Relaxed structures: GeSi11

One point defect at a time was put into GeSi11: Si vacancy (site 5 of 8); Si vacancy (site 7 of 8); Si vacancy (site 8 of 8). The perfect cell has 36 atoms. Its lattice was held, and the atoms relaxed.

GeSi11 (Fmm2), relaxed in r2SCAN (our DFT code):
{"group": "Fmm2", "cell": {"a": 3.858, "b": 9.422, "c": 28.369}, "sites": [["Ge", "4a", 0, 0, 0.0598], ["Si", "4a", 0, 0, 0.274], ["Si", "4a", 0, 0, 0.3924], ["Si", "4a", 0, 0, 0.6087], ["Si", "4a", 0, 0, 0.7269], ["Si", "4a", 0, 0, 0.9396], ["Si", "8c", 0, 0.179, 0.3332], ["Si", "8c", 0, 0.179, 0.6677], ["Si", "8c", 0, 0.1795, 0.9984]]}

GeSi11 (Fmm2), relaxed in PBEsol (our DFT code):
{"group": "Fmm2", "cell": {"a": 3.851, "b": 9.409, "c": 28.332}, "sites": [["Ge", "4a", 0, 0, 0.0598], ["Si", "4a", 0, 0, 0.274], ["Si", "4a", 0, 0, 0.3924], ["Si", "4a", 0, 0, 0.6088], ["Si", "4a", 0, 0, 0.7269], ["Si", "4a", 0, 0, 0.9395], ["Si", "8c", 0, 0.179, 0.3332], ["Si", "8c", 0, 0.179, 0.6678], ["Si", "8c", 0, 0.1794, 0.9983]]}

GeSi11 (Fmm2), relaxed in vdW-DF3-opt1 (Quantum ESPRESSO):
{"group": "Fmm2", "cell": {"a": 3.869, "b": 9.444, "c": 28.427}, "sites": [["Ge", "4a", 0, 0, 0.0598], ["Si", "4a", 0, 0, 0.2739], ["Si", "4a", 0, 0, 0.3925], ["Si", "4a", 0, 0, 0.6084], ["Si", "4a", 0, 0, 0.7268], ["Si", "4a", 0, 0, 0.9397], ["Si", "8c", 0, 0.179, 0.3332], ["Si", "8c", 0, 0.1791, 0.6675], ["Si", "8c", 0, 0.1794, 0.9987]]}

A neutral Si vacancy (site 5 of 8) in GeSi11 (Fmm2), 36-atom cell, spin-polarized, relaxed in r2SCAN (our DFT code):
35
Lattice="5.7863 4.7111 0 5.7863 -4.7111 0 0 -4.7111 -14.1846" pbc="T T T"
Ge 3.858 -4.683 -12.486
Ge 7.712 -4.706 -12.463
Ge 5.79 0.005 -12.463
Si 1.943 -4.736 -11.069
Si 5.772 -4.736 -11.069
Si 9.644 -4.661 -11.079
Si 5.62 -6.467 -9.435
Si 1.858 -3.005 -9.432
Si 5.857 -3.005 -9.432
Si 7.881 -1.756 -9.435
Si 3.858 -1.635 -9.435
Si 5.769 -4.734 -7.784
Si 7.732 -0.023 -7.784
Si 3.858 -0.03 -7.724
Si 3.858 -4.686 -6.418
Si 7.701 -4.712 -6.432
Si 5.8 0 -6.432
Si 3.858 -3.015 -4.73
Si 7.715 -3.027 -4.743
Si 1.926 -1.684 -4.73
Si 5.789 -1.684 -4.73
Si 9.644 -1.681 -4.749
Si 5.786 1.684 -4.743
Si 1.928 0.002 -3.054
Si 5.787 0.002 -3.054
Si 9.644 0.002 -3.054
Si 5.787 -4.703 -1.715
Si 3.858 -0.006 -1.717
Si 7.714 0.008 -1.715
Si 3.858 1.698 -0.053
Si 5.791 -3.017 -0.031
Si 3.858 -1.687 -0.027
Si 7.72 -1.684 -0.049
Si 7.71 1.694 -0.031
Si 5.782 3.027 -0.049

A neutral Si vacancy (site 5 of 8) in GeSi11 (Fmm2), 36-atom cell, spin-polarized, relaxed in PBEsol (our DFT code):
35
Lattice="5.777 4.7043 0 5.777 -4.7043 0 0 -4.7043 -14.1658" pbc="T T T"
Ge 3.851 -4.705 -12.491
Ge 7.768 -4.648 -12.381
Ge 5.712 0.056 -12.381
Si 1.941 -4.787 -11.063
Si 5.762 -4.787 -11.063
Si 9.628 -4.29 -10.83
Si 5.59 -6.598 -9.478
Si 7.89 -1.894 -9.478
Si 3.851 -1.593 -9.459
Si 1.899 -3.032 -9.445
Si 5.804 -3.032 -9.445
Si 5.736 -4.803 -7.826
Si 7.744 -0.099 -7.826
Si 3.851 -0.035 -7.718
Si 7.666 -4.694 -6.455
Si 5.814 0.01 -6.455
Si 3.851 -4.719 -6.425
Si 3.851 -3.025 -4.751
Si 7.691 -3.024 -4.751
Si 5.789 1.681 -4.751
Si 1.932 -1.676 -4.747
Si 5.771 -1.676 -4.747
Si 9.628 -1.687 -4.727
Si 1.916 0 -3.059
Si 5.787 0 -3.059
Si 9.628 0.015 -3.036
Si 5.784 -4.678 -1.688
Si 3.851 0.002 -1.733
Si 7.695 0.026 -1.688
Si 3.851 -1.692 -0.06
Si 3.851 1.695 -0.054
Si 5.807 -2.987 -0.001
Si 7.736 -1.643 0.001
Si 7.673 1.717 -0.001
Si 5.744 3.061 0.001

A neutral Si vacancy (site 7 of 8) in GeSi11 (Fmm2), 36-atom cell, spin-polarized, relaxed in r2SCAN (our DFT code):
35
Lattice="5.7863 4.7111 0 5.7863 -4.7111 0 0 -4.7111 -14.1846" pbc="T T T"
Ge 5.718 0.003 -12.68
Ge 3.804 -4.708 -12.46
Ge 7.623 -4.708 -12.514
Si 1.818 -4.708 -11.158
Si 9.618 -4.708 -11.186
Si 5.74 -4.708 -11.063
Si 9.617 -3.026 -9.469
Si 3.831 -1.679 -9.469
Si 5.759 -6.391 -9.375
Si 1.898 -3.034 -9.44
Si 5.759 -3.025 -9.375
Si 7.684 -1.672 -9.44
Si 3.84 0.003 -7.769
Si 5.783 -4.708 -7.658
Si 7.751 0.003 -7.72
Si 5.783 0.003 -6.43
Si 3.863 -4.708 -6.282
Si 7.757 -4.708 -6.339
Si 7.768 -2.988 -4.656
Si 1.982 -1.717 -4.656
Si 5.818 -1.671 -4.727
Si 5.818 1.677 -4.727
Si 3.943 -3.067 -4.545
Si 9.729 -1.638 -4.545
Si 1.885 0.003 -3.038
Si 5.832 0.003 -3.042
Si 9.971 0.003 -2.727
Si 3.821 0.003 -1.716
Si 7.803 0.003 -1.717
Si 5.647 -3.025 -0.245
Si 5.647 3.031 -0.245
Si 3.768 -1.677 -0.05
Si 7.601 -1.715 -0.101
Si 3.768 1.683 -0.05
Si 7.601 1.721 -0.101

A neutral Si vacancy (site 7 of 8) in GeSi11 (Fmm2), 36-atom cell, spin-polarized, relaxed in PBEsol (our DFT code):
35
Lattice="5.777 4.7043 0 5.777 -4.7043 0 0 -4.7043 -14.1658" pbc="T T T"
Ge 5.684 0.003 -12.742
Ge 7.55 -4.701 -12.584
Ge 3.785 -4.701 -12.452
Si 1.772 -4.701 -11.173
Si 9.566 -4.701 -11.248
Si 5.722 -4.701 -11.046
Si 9.588 -3.027 -9.497
Si 3.811 -1.672 -9.497
Si 1.886 -3.044 -9.42
Si 7.663 -1.655 -9.42
Si 5.74 -6.376 -9.338
Si 5.74 -3.027 -9.338
Si 3.828 0.003 -7.785
Si 7.772 0.003 -7.663
Si 5.766 -4.701 -7.582
Si 5.765 0.003 -6.438
Si 7.776 -4.701 -6.303
Si 3.866 -4.701 -6.154
Si 5.838 -1.66 -4.722
Si 5.838 1.666 -4.722
Si 7.797 -2.97 -4.607
Si 2.02 -1.728 -4.607
Si 4.003 -3.085 -4.381
Si 9.78 -1.613 -4.381
Si 1.632 0.003 -3.007
Si 5.851 0.003 -3.022
Si 10.535 0.003 -2.393
Si 3.699 0.003 -1.768
Si 7.918 0.003 -1.781
Si 5.539 -3.079 -0.418
Si 5.539 3.085 -0.418
Si 7.524 -1.733 -0.191
Si 7.524 1.739 -0.191
Si 3.705 -1.662 -0.074
Si 3.705 1.668 -0.074

A neutral Si vacancy (site 8 of 8) in GeSi11 (Fmm2), 36-atom cell, relaxed in r2SCAN (our DFT code):
35
Lattice="5.7863 4.7111 0 5.7863 -4.7111 0 0 -4.7111 -14.1846" pbc="T T T"
Ge 3.83 -4.675 -12.539
Ge 7.742 -4.675 -12.539
Ge 5.786 0.025 -12.425
Si 5.786 -4.684 -11.162
Si 1.956 -4.675 -11.049
Si 9.616 -4.675 -11.049
Si 5.786 -3.005 -9.457
Si 5.786 -6.359 -9.447
Si 3.875 -1.648 -9.354
Si 7.698 -1.648 -9.354
Si 1.927 -2.998 -9.341
Si 9.645 -2.998 -9.341
Si 5.786 -4.671 -7.767
Si 3.931 0.031 -7.618
Si 7.642 0.031 -7.618
Si 3.86 -4.752 -6.415
Si 7.713 -4.752 -6.415
Si 5.786 -0.07 -6.104
Si 3.72 -3.094 -4.733
Si 7.853 -3.094 -4.733
Si 5.786 -1.95 -4.732
Si 1.775 -1.714 -4.734
Si 9.797 -1.714 -4.734
Si 5.786 -0.073 -3.355
Si 1.926 -0.042 -3.051
Si 9.647 -0.042 -3.051
Si 3.928 0.029 -1.845
Si 7.645 0.029 -1.845
Si 5.786 -4.672 -1.698
Si 3.875 -1.655 -0.116
Si 7.697 -1.655 -0.116
Si 3.859 1.717 -0.131
Si 7.714 1.717 -0.131
Si 5.786 -3.002 -0.015
Si 5.786 3.057 -0.027

A neutral Si vacancy (site 8 of 8) in GeSi11 (Fmm2), 36-atom cell, relaxed in PBEsol (our DFT code):
35
Lattice="5.777 4.7043 0 5.777 -4.7043 0 0 -4.7043 -14.1658" pbc="T T T"
Ge 3.82 -4.663 -12.531
Ge 7.735 -4.663 -12.531
Ge 5.777 0.019 -12.4
Si 5.777 -4.681 -11.153
Si 1.958 -4.663 -11.022
Si 9.596 -4.663 -11.022
Si 5.777 -2.994 -9.459
Si 5.777 -6.343 -9.421
Si 1.925 -2.995 -9.305
Si 9.629 -2.995 -9.305
Si 3.867 -1.643 -9.331
Si 7.687 -1.643 -9.331
Si 5.777 -4.639 -7.755
Si 3.927 0.023 -7.586
Si 7.627 0.023 -7.586
Si 3.864 -4.75 -6.39
Si 7.69 -4.75 -6.39
Si 5.777 -0.047 -6.061
Si 3.661 -3.073 -4.727
Si 7.893 -3.073 -4.727
Si 5.777 -1.973 -4.727
Si 1.611 -1.751 -4.729
Si 9.943 -1.751 -4.729
Si 5.777 -0.055 -3.382
Si 1.911 -0.048 -3.065
Si 9.643 -0.048 -3.065
Si 3.923 0.02 -1.865
Si 7.631 0.02 -1.865
Si 5.777 -4.641 -1.698
Si 3.851 1.713 -0.154
Si 7.703 1.713 -0.154
Si 3.868 -1.649 -0.126
Si 7.686 -1.649 -0.126
Si 5.777 -2.993 -0.001
Si 5.777 3.059 -0.041

A neutral Si vacancy (site 8 of 8) in GeSi11 (Fmm2), 36-atom cell, relaxed in vdW-DF3-opt1 (Quantum ESPRESSO):
35
Lattice="5.8035 4.7222 0 5.8035 -4.7222 0 0 -4.7222 -14.2133" pbc="T T T"
Si 5.803 -7.728 -14.207
Ge 3.839 -4.682 -12.569
Ge 7.768 -4.682 -12.569
Ge 5.803 0.022 -12.444
Si 5.803 -4.697 -11.2
Si 1.965 -4.681 -11.075
Si 9.642 -4.681 -11.075
Si 5.803 -6.369 -9.462
Si 5.803 -3.006 -9.494
Si 1.935 -3.003 -9.351
Si 9.672 -3.003 -9.351
Si 3.886 -1.65 -9.375
Si 7.721 -1.65 -9.375
Si 5.803 -4.662 -7.784
Si 3.939 0.026 -7.624
Si 7.668 0.026 -7.624
Si 3.882 -4.772 -6.416
Si 7.725 -4.772 -6.416
Si 5.803 -0.043 -6.106
Si 3.695 -3.087 -4.742
Si 7.912 -3.087 -4.742
Si 5.803 -1.96 -4.742
Si 1.642 -1.768 -4.743
Si 9.965 -1.768 -4.743
Si 5.803 -0.048 -3.37
Si 1.921 -0.051 -3.069
Si 9.686 -0.051 -3.069
Si 3.936 0.023 -1.857
Si 7.671 0.023 -1.857
Si 5.803 -4.663 -1.699
Si 3.886 -1.655 -0.11
Si 7.721 -1.655 -0.11
Si 3.869 1.721 -0.136
Si 7.738 1.721 -0.136
Si 5.803 3.07 -0.028
